Relaxed structures: Zr2TaC2

One point defect at a time was put into Zr2TaC2: C vacancy; Zr vacancy (site 2 of 2); Zr interstitial. The perfect cell has 30 atoms. Its lattice was held, and the atoms relaxed.

A neutral C vacancy in Zr2TaC2 (C2/c), 30-atom cell, relaxed in r2SCAN:
29
Lattice="-1.0898 -4.9746 -5.3166 -1.0898 4.9746 -5.3166 7.2966 0 -5.3076" pbc="T T T"
Zr 4.684 0.765 -14.622
C 2.804 0.79 -13.267
Zr 3.881 -0.768 -11.991
Ta 1.003 0.689 -12.01
Zr 3.82 2.437 -11.937
C -0.711 0.795 -10.641
C 4.873 0.784 -10.622
Ta 0.161 -0.576 -9.283
Ta 5.773 -0.609 -9.294
Zr 2.996 0.807 -9.281
Zr 5.764 2.515 -9.306
Zr 2.98 -2.489 -9.211
C -1.552 -0.804 -7.998
C 4.03 -0.816 -7.965
C 1.095 0.814 -7.975
C 6.682 0.804 -7.967
C 1.231 4.161 -7.97
Zr 2.103 2.411 -6.667
Zr -0.64 -2.545 -6.648
Zr 2.133 -0.768 -6.648
Ta -0.661 0.603 -6.638
Ta 4.921 0.598 -6.638
C 0.236 -0.799 -5.313
C 5.831 -0.801 -5.309
C 3.179 0.846 -5.311
Zr 1.301 -2.445 -4.003
Ta 4.067 -0.611 -3.977
Zr 1.293 0.766 -3.985
Zr 0.441 -0.774 -1.328

A neutral C vacancy in Zr2TaC2 (C2/c), 30-atom cell, relaxed in PBEsol:
29
Lattice="-1.0766 -4.921 -5.2783 -1.0766 4.921 -5.2783 7.2593 0 -5.2799" pbc="T T T"
Zr 4.675 0.762 -14.526
C 2.807 0.784 -13.177
Zr 3.872 -0.768 -11.912
Ta 1.014 0.684 -11.924
Zr 3.815 2.413 -11.863
C -0.697 0.785 -10.567
C 4.851 0.778 -10.56
Zr 5.746 2.486 -9.251
Zr 2.977 -2.461 -9.159
Ta 0.172 -0.585 -9.218
Ta 5.749 -0.613 -9.238
Zr 2.993 0.81 -9.217
C -1.539 -0.798 -7.94
C 4.009 -0.805 -7.92
C 1.103 0.803 -7.918
C 6.656 0.799 -7.916
C 1.23 4.117 -7.919
Zr -0.628 -2.514 -6.6
Zr 2.13 -0.763 -6.602
Ta -0.648 0.607 -6.59
Ta 4.9 0.603 -6.599
Zr 2.098 2.39 -6.621
C 0.246 -0.795 -5.273
C 5.806 -0.793 -5.277
C 3.162 0.841 -5.279
Zr 1.294 -2.425 -3.973
Ta 4.048 -0.613 -3.956
Zr 1.287 0.761 -3.961
Zr 0.438 -0.77 -1.321

A neutral Zr vacancy (site 2 of 2) in Zr2TaC2 (C2/c), 30-atom cell, relaxed in r2SCAN:
29
Lattice="-1.0898 -4.9746 -5.3166 -1.0898 4.9746 -5.3166 7.2966 0 -5.3076" pbc="T T T"
Zr 4.732 0.796 -14.632
Zr 3.838 -0.755 -11.956
Zr 3.838 2.451 -11.956
Ta 1.048 0.63 -11.925
C -0.718 0.734 -10.701
C 1.933 -0.786 -10.62
C 4.862 0.819 -10.617
Zr 2.994 -2.431 -9.297
Ta 0.189 -0.557 -9.302
Ta 5.752 -0.585 -9.329
Zr 2.943 0.796 -9.279
Zr 5.771 2.544 -9.297
C 3.903 -4.155 -7.978
C -1.554 -0.786 -7.984
C 3.995 -0.793 -7.954
C 6.694 0.768 -7.983
C 1.097 0.734 -7.903
Ta -0.669 0.63 -6.679
Zr 2.144 2.43 -6.67
Zr -0.676 -2.544 -6.617
Zr 2.123 -0.839 -6.584
Ta 4.928 0.58 -6.639
C 5.86 -0.793 -5.324
C 0.176 -0.729 -5.343
C 3.161 0.768 -5.294
Zr 1.279 0.701 -3.985
Ta 4.103 -0.585 -3.949
C 2.382 -0.729 -2.628
Zr 0.436 -0.839 -1.387

A neutral Zr vacancy (site 2 of 2) in Zr2TaC2 (C2/c), 30-atom cell, relaxed in PBEsol:
29
Lattice="-1.0766 -4.921 -5.2783 -1.0766 4.921 -5.2783 7.2593 0 -5.2799" pbc="T T T"
Zr 4.719 0.793 -14.537
Zr 3.83 -0.755 -11.877
Zr 3.83 2.43 -11.877
Ta 1.057 0.631 -11.847
C -0.703 0.734 -10.625
C 4.842 0.81 -10.554
C 1.94 -0.778 -10.545
Ta 5.732 -0.593 -9.269
Zr 2.979 -2.41 -9.232
Ta 0.2 -0.558 -9.237
Zr 2.94 0.793 -9.218
Zr 5.757 2.511 -9.245
C 3.894 -4.111 -7.923
C -1.54 -0.778 -7.93
C 3.978 -0.784 -7.907
C 1.103 0.734 -7.85
C 6.665 0.766 -7.933
C 1.286 4.187 -7.895
Zr -0.66 -2.514 -6.582
Ta -0.657 0.631 -6.627
Ta 4.906 0.59 -6.599
Zr 2.136 2.407 -6.614
Zr 2.119 -0.831 -6.54
C 5.834 -0.784 -5.292
C 0.19 -0.734 -5.301
C 3.148 0.766 -5.265
Zr 1.277 0.697 -3.959
Ta 4.08 -0.593 -3.93
Zr 0.434 -0.831 -1.378

A neutral Zr interstitial in Zr2TaC2 (C2/c), 30-atom cell, relaxed in r2SCAN:
31
Lattice="-1.0898 -4.9746 -5.3166 -1.0898 4.9746 -5.3166 7.2966 0 -5.3076" pbc="T T T"
Zr 3.976 -0.689 -12.018
Ta 1.099 0.559 -12.004
Zr 3.85 2.457 -11.975
C 1.941 -0.92 -10.751
C 4.948 0.802 -10.653
C -0.663 0.854 -10.67
Zr 3.043 0.626 -9.455
Zr 5.838 -4.148 -9.341
Zr 2.988 -2.458 -9.343
Ta 5.838 -0.654 -9.341
Ta 0.219 -0.525 -9.278
Zr 5.838 2.524 -9.341
C -1.514 -0.799 -8.056
C 3.951 -4.12 -8.021
C 4.086 -0.845 -8.033
C 6.727 0.802 -8.028
C 1.221 0.914 -7.925
C 1.347 4.055 -7.94
Zr 3.085 2.468 -7.364
Zr -0.562 -2.518 -6.716
Zr 2.189 -0.684 -6.687
Ta -0.664 0.572 -6.659
Ta 5.043 0.572 -6.715
Zr 1.294 2.468 -6.01
C 3.158 0.914 -5.449
C 0.293 -0.845 -5.341
C 5.893 -0.799 -5.318
Ta 4.159 -0.525 -4.096
Zr 1.39 -2.458 -4.031
Zr 1.335 0.626 -3.919
Zr 0.403 -0.689 -1.355

A neutral Zr interstitial in Zr2TaC2 (C2/c), 30-atom cell, relaxed in PBEsol:
31
Lattice="-1.0766 -4.921 -5.2783 -1.0766 4.921 -5.2783 7.2593 0 -5.2799" pbc="T T T"
Zr 3.965 -0.686 -11.936
Ta 1.108 0.565 -11.922
Zr 3.847 2.432 -11.896
C 1.941 -0.917 -10.68
C -0.648 0.843 -10.599
C 4.926 0.799 -10.585
Zr 3.034 0.623 -9.395
Zr 5.814 -4.102 -9.283
Zr 2.986 -2.432 -9.282
Ta 5.814 -0.654 -9.283
Zr 5.814 2.495 -9.283
Ta 0.238 -0.522 -9.209
C 3.94 -4.078 -7.966
C -1.5 -0.793 -8.001
C 4.067 -0.834 -7.984
C 6.702 0.799 -7.981
C 1.228 0.911 -7.864
C 1.351 4.004 -7.885
Zr 3.08 2.441 -7.321
Zr -0.555 -2.489 -6.669
Ta 5.023 0.571 -6.67
Zr 2.185 -0.689 -6.643
Ta -0.654 0.571 -6.617
Zr 1.29 2.441 -5.965
C 3.141 0.911 -5.422
C 0.302 -0.834 -5.303
C 5.869 -0.793 -5.285
Ta 4.131 -0.522 -4.078
Zr 1.383 -2.432 -4.004
Zr 1.335 0.623 -3.892
Zr 0.404 -0.686 -1.35
